Mn3Co6Ga2Si (I4/mmm)

The starting structure is that of Co2MnGa (Fm-3m), with 1/3 of the Ga replaced by Si in one ordered arrangement.

How was it computed?
VASP relaxed the cell in PBEsol, with PBE PAW potentials (Si, Mn_pv, Co, Ga_d), a 500 eV cutoff, Gaussian smearing of 0.1 eV. A copy was also relaxed with the machine-learned potential MACE-MPA-0.

Computing times, on virtual CPUs of a shared server
Method | k-points | One run
PBEsol (VASP) | 8×8×8 | 4.1 min on 8 CPUs
MACE-MPA-0 | n/a | under 1 s on 1 CPU
One run is the wall time to compute the 12-atom cell from scratch, at fixed geometry with those k-points, plus any analysis of its bands, orbitals and charges, which differs between methods.

The density of states is a broadened average over interpolated bands, and can be 20% or more from the value at the Fermi level itself. The formation energy's elemental references include antiferromagnetic fcc Mn. The spins were started parallel, and another order may lie lower. The k-mesh alone can make changes of about 3% in the density of states, so its trend here is hardly resolved.

Where are the atoms?
The crystal is tetragonal (I4/mmm). Its primitive cell in POSCAR format:
Mn3Co6Ga2Si
1.0
0 -3.9564 0
-3.9564 0 0
1.9782 -1.9782 -8.4456
Si Mn Co Ga
1 3 6 2
Direct
0 0 0
0.8337 0.1663 0.3327
0.1663 0.8337 0.6673
0.5 0.5 0
0.4206 0.0794 0.1588
0.25 0.25 0.5
0.75 0.75 0.5
0.5794 0.9206 0.8412
0.0794 0.4206 0.8412
0.9206 0.5794 0.1588
0.3343 0.6657 0.3313
0.6657 0.3343 0.6687

What does the calculation predict?
Formation energy (eV/atom): PBEsol gives −0.341, MACE-MPA-0 gives −0.323
Spin moment per atom (μB): PBEsol gives 1.09
Volume per atom (Å³): PBEsol gives 11.02, MACE-MPA-0 gives 11.56
Bulk modulus (GPa): MACE-MPA-0 gives 180
Density of states within 0.4 eV of E_F (states/eV per atom): PBEsol gives 0.49

It has no band gap in PBEsol, and the states at the Fermi level are mainly Co d and Mn d.

What is known of its stability?
At 0 K, MACE-MPA-0 finds no imaginary vibration in a supercell of 48 atoms.